Relaxed structures: Sr4Pt3AuAs4

One point defect at a time was put into Sr4Pt3AuAs4: As vacancy (site 3 of 4); Pt vacancy (site 2 of 3). The perfect cell has 24 atoms. Its lattice was held, and the atoms relaxed.

Sr4Pt3AuAs4 (Pmm2), relaxed in PBE (VASP):
{"group": "Pmm2", "cell": {"a": 4.337, "b": 9.041, "c": 7.535}, "sites": [["As", "1a", 0, 0, 0.326], ["As", "1b", 0, 0.5, 0.6666], ["As", "1c", 0.5, 0, 0.8436], ["As", "1d", 0.5, 0.5, 0.1655], ["Au", "1a", 0, 0, 0.6651], ["Pt", "1b", 0, 0.5, 0.3337], ["Pt", "1c", 0.5, 0, 0.1694], ["Pt", "1d", 0.5, 0.5, 0.8324], ["Sr", "2g", 0, 0.252, 0.0032], ["Sr", "2h", 0.5, 0.2524, 0.4957]]}

A neutral As vacancy (site 3 of 4) in Sr4Pt3AuAs4 (Pmm2), 24-atom cell, relaxed in PBE (VASP):
23
Lattice="-8.6743 0 0 4.3371 0 7.5347 0 9.0413 0" pbc="T T T"
As -6.548 0 1.23
As -2.127 0 1.23
Pt -6.502 4.521 1.25
Pt -2.172 4.521 1.25
Au -4.337 0 2.405
As -4.337 4.521 2.497
As 0 4.521 2.508
Au 0 0 2.698
Sr -6.486 2.28 3.787
Sr -2.188 2.28 3.787
Sr -6.486 6.761 3.787
Sr -2.188 6.761 3.787
As -4.337 0 4.948
Pt -4.337 4.521 5.015
Pt 0 4.521 5.01
Pt -2.334 0 6.325
Pt 2.334 0 6.325
As -2.164 4.521 6.275
As 2.164 4.521 6.275
Sr -4.337 2.306 7.524
Sr 0 2.256 7.482
Sr -4.337 6.735 7.524
Sr 0 6.785 7.482

A neutral Pt vacancy (site 2 of 3) in Sr4Pt3AuAs4 (Pmm2), 24-atom cell, relaxed in PBE (VASP):
23
Lattice="-8.6743 0 0 4.3371 0 7.5347 0 9.0413 0" pbc="T T T"
As -6.499 0 1.177
As -2.175 0 1.177
Pt -6.486 4.521 1.273
Pt -2.188 4.521 1.273
As 0 4.521 2.435
Au -4.337 0 2.526
Au 0 0 2.52
As -4.337 4.521 2.515
Sr -2.17 2.315 3.802
Sr 2.17 2.315 3.802
Sr -2.17 6.726 3.802
Sr 2.17 6.726 3.802
Pt -4.337 4.521 4.999
As -4.337 0 5.076
As 0 0 5.072
Pt -2.162 0 6.254
Pt 2.162 0 6.254
As -2.237 4.521 6.328
As 2.237 4.521 6.328
Sr -4.337 2.289 7.516
Sr 0 2.311 7.51
Sr 0 6.73 7.51
Sr -4.337 6.752 7.516
